Relaxed structures: Ga2Al3PAs4

Films of Ga2Al3PAs4 were cut with (010) or (100) faces. Each has the bulk's composition, and bare surfaces. Indices refer to the conventional cell of the ordered crystal (Imm2). On the tetragonal axes of the simpler crystal in which Al and Ga aren't told apart, (010) is of the type {100} and (100) is of the type {100}. The in-plane lattice was held at the bulk's, and all atoms relaxed.

Ga2Al3PAs4 (Imm2), relaxed in HSE06:
{"group": "Imm2", "cell": {"a": 3.991, "b": 3.991, "c": 28.161}, "sites": [["Al", "2a", 0, 0, 0.0015], ["Al", "2a", 0, 0, 0.6028], ["Al", "2a", 0, 0, 0.7986], ["As", "2b", 0, 0.5, 0.3492], ["As", "2b", 0, 0.5, 0.5521], ["As", "2b", 0, 0.5, 0.7481], ["As", "2b", 0, 0.5, 0.9509], ["Ga", "2a", 0, 0, 0.1972], ["Ga", "2a", 0, 0, 0.4], ["P", "2b", 0, 0.5, 0.1497]]}

The (010) surface of Ga2Al3PAs4 (Imm2), 8.0 Å film, relaxed in HSE06:
40
Lattice="28.1781 0 0 0 3.9901 0 0 0 18.9734" pbc="T T F"
As 24.045 0 6.066
P 18.245 0 6.199
As 1.622 0 6.33
As 12.515 0 6.283
As 6.912 0 6.461
Ga 19.358 1.995 6.779
Ga 25.188 1.995 6.846
Al 13.711 1.995 6.958
Al 2.714 1.995 7.156
Al 8.09 1.995 7.164
Al 22.702 0 8.131
Al 17.054 0 8.235
As 21.261 1.995 8.278
Al 0.245 0 8.365
Ga 11.383 0 8.481
As 15.619 1.995 8.45
As 26.978 1.995 8.481
Ga 5.727 0 8.631
As 9.944 1.995 8.722
P 4.38 1.995 8.789
P 18.469 0 10.185
As 24.033 0 10.252
Ga 19.816 1.995 10.342
As 1.53 0 10.523
As 12.889 0 10.492
Ga 25.472 1.995 10.493
Al 14.334 1.995 10.609
As 7.172 0 10.696
Al 2.965 1.995 10.739
Al 8.612 1.995 10.842
Al 16.803 0 11.818
Al 22.179 0 11.809
Al 27.8 0 12.015
Ga 11.099 0 12.128
Ga 5.268 0 12.194
As 21.002 1.995 12.512
As 15.711 1.995 12.643
As 26.604 1.995 12.69
P 4.156 1.995 12.774
As 9.956 1.995 12.907

The (010) surface of Ga2Al3PAs4 (Imm2), 8.0 Å film, relaxed in PBEsol:
40
Lattice="28.0764 0 0 0 3.982 0 0 0 18.9734" pbc="T T F"
As 23.976 0 6.045
P 18.176 0 6.173
As 1.628 0 6.325
As 12.433 0 6.286
As 6.861 0 6.482
Ga 19.277 1.991 6.783
Ga 25.099 1.991 6.859
Al 13.631 1.991 6.984
Al 2.707 1.991 7.19
Al 8.04 1.991 7.208
Al 22.636 0 8.11
Al 16.998 0 8.216
As 21.193 1.991 8.258
Al 0.262 0 8.365
As 15.565 1.991 8.445
Ga 11.345 0 8.495
As 26.89 1.991 8.485
Ga 5.715 0 8.663
As 9.914 1.991 8.744
P 4.38 1.991 8.82
P 18.418 0 10.153
As 23.952 0 10.229
Ga 19.753 1.991 10.31
As 1.527 0 10.529
As 12.852 0 10.489
Ga 25.383 1.991 10.479
Al 14.3 1.991 10.609
As 7.154 0 10.715
Al 2.96 1.991 10.757
Al 8.598 1.991 10.863
Al 16.745 0 11.783
Al 22.078 0 11.766
Al 27.669 0 11.989
Ga 11.061 0 12.114
Ga 5.239 0 12.191
As 20.899 1.991 12.491
As 15.666 1.991 12.648
As 26.471 1.991 12.688
P 4.138 1.991 12.801
As 9.938 1.991 12.929

The (010) surface of Ga2Al3PAs4 (Imm2), 8.0 Å film, relaxed in r2SCAN:
40
Lattice="28.1282 0 0 0 3.9858 0 0 0 18.9734" pbc="T T F"
As 24.015 0 6.067
P 18.214 0 6.195
As 1.63 0 6.342
As 12.476 0 6.296
As 6.894 0 6.483
Ga 19.323 1.993 6.768
Ga 25.15 1.993 6.839
Al 13.677 1.993 6.947
Al 2.726 1.993 7.147
Al 8.077 1.993 7.162
Al 22.662 0 8.124
Al 17.017 0 8.228
As 21.223 1.993 8.259
Al 0.246 0 8.37
As 15.583 1.993 8.436
Ga 11.359 0 8.495
As 26.93 1.993 8.474
Ga 5.718 0 8.653
As 9.923 1.993 8.726
P 4.374 1.993 8.797
P 18.439 0 10.176
As 23.987 0 10.248
Ga 19.782 1.993 10.321
As 1.519 0 10.537
As 12.866 0 10.5
Ga 25.423 1.993 10.478
Al 14.31 1.993 10.604
As 7.159 0 10.714
Al 2.953 1.993 10.746
Al 8.598 1.993 10.85
Al 16.79 0 11.826
Al 22.141 0 11.811
Al 27.741 0 12.026
Ga 11.086 0 12.135
Ga 5.259 0 12.206
As 20.958 1.993 12.491
As 15.694 1.993 12.632
As 26.54 1.993 12.678
P 4.15 1.993 12.779
As 9.951 1.993 12.907

The (100) surface of Ga2Al3PAs4 (Imm2), 8.0 Å film, relaxed in HSE06:
40
Lattice="3.9906 0 0 0 28.1781 0 0 0 18.973" pbc="T T F"
As 0 21.018 6.247
As 0 26.79 6.183
P 0 4.255 6.332
As 0 9.901 6.256
As 0 15.58 6.304
Al 1.995 3.172 6.923
Ga 1.995 25.622 6.921
Al 1.995 8.73 6.971
Al 1.995 14.424 7.032
Ga 1.995 19.882 7.037
Al 0 22.344 8.323
Al 0 28.051 8.3
Ga 0 5.451 8.377
Ga 0 11.123 8.404
Al 0 16.819 8.429
As 1.995 1.312 8.47
As 1.995 23.783 8.497
As 1.995 6.894 8.551
As 1.995 12.569 8.593
P 1.995 18.151 8.605
P 0 4.062 10.368
As 0 20.983 10.422
As 0 26.658 10.38
Al 1.995 2.73 10.544
As 0 9.693 10.476
As 0 15.401 10.503
Al 1.995 8.255 10.65
Ga 1.995 19.54 10.596
Ga 1.995 25.212 10.569
Al 1.995 13.962 10.673
Al 0 0.335 11.941
Ga 0 5.793 11.936
Al 0 22.819 12.002
Ga 0 11.533 12.052
Al 0 17.261 12.05
P 1.995 18.344 12.641
As 1.995 1.49 12.669
As 1.995 6.929 12.726
As 1.995 23.99 12.717
As 1.995 12.701 12.79

The (100) surface of Ga2Al3PAs4 (Imm2), 8.0 Å film, relaxed in PBEsol:
40
Lattice="3.9823 0 0 0 28.0764 0 0 0 18.973" pbc="T T F"
As 0 9.87 6.238
As 0 20.95 6.24
As 0 26.695 6.195
P 0 4.248 6.336
As 0 15.54 6.276
Al 1.991 3.166 6.961
Al 1.991 8.703 6.987
Al 1.991 14.39 7.042
Ga 1.991 25.54 6.958
Ga 1.991 19.827 7.055
Al 0 22.255 8.329
Al 0 27.932 8.323
Ga 0 5.419 8.384
Ga 0 11.07 8.387
Al 0 16.756 8.412
As 1.991 1.296 8.498
As 1.991 23.694 8.518
As 1.991 6.856 8.555
As 1.991 12.509 8.575
P 1.991 18.086 8.603
P 0 4.048 10.37
As 0 20.894 10.418
As 0 26.547 10.398
As 0 9.656 10.455
As 0 15.334 10.475
Al 1.991 2.718 10.561
Al 1.991 8.217 10.644
Ga 1.991 19.458 10.589
Ga 1.991 25.108 10.586
Al 1.991 13.894 10.65
Al 0 0.352 11.931
Ga 0 5.788 11.918
Ga 0 11.502 12.015
Al 0 17.204 12.012
Al 0 22.742 11.986
P 1.991 18.286 12.637
As 1.991 1.502 12.697
As 1.991 6.912 12.733
As 1.991 23.908 12.735
As 1.991 12.656 12.778

The (100) surface of Ga2Al3PAs4 (Imm2), 8.0 Å film, relaxed in r2SCAN:
40
Lattice="3.9863 0 0 0 28.1282 0 0 0 18.973" pbc="T T F"
As 0 26.739 6.199
P 0 4.252 6.341
As 0 9.884 6.261
As 0 15.55 6.303
As 0 20.983 6.255
Al 1.993 3.165 6.92
Ga 1.993 25.576 6.925
Al 1.993 8.709 6.958
Al 1.993 14.389 7.009
Ga 1.993 19.85 7.033
Al 0 22.307 8.33
Al 0 28.001 8.313
Ga 0 5.442 8.384
Ga 0 11.102 8.405
Al 0 16.791 8.425
As 1.993 1.312 8.471
As 1.993 6.882 8.544
As 1.993 23.743 8.497
As 1.993 12.545 8.579
P 1.993 18.124 8.597
P 0 4.06 10.376
As 0 20.946 10.429
As 0 26.609 10.394
Al 1.993 2.727 10.548
As 0 9.679 10.476
As 0 15.376 10.502
Al 1.993 8.243 10.643
Ga 1.993 19.506 10.589
Ga 1.993 25.166 10.568
Al 1.993 13.937 10.66
Ga 0 5.786 11.94
Al 0 0.325 11.964
Ga 0 11.512 12.048
Al 0 22.773 12.015
Al 0 17.229 12.053
P 1.993 18.316 12.632
As 1.993 1.486 12.67
As 1.993 6.919 12.718
As 1.993 23.948 12.712
As 1.993 12.675 12.774
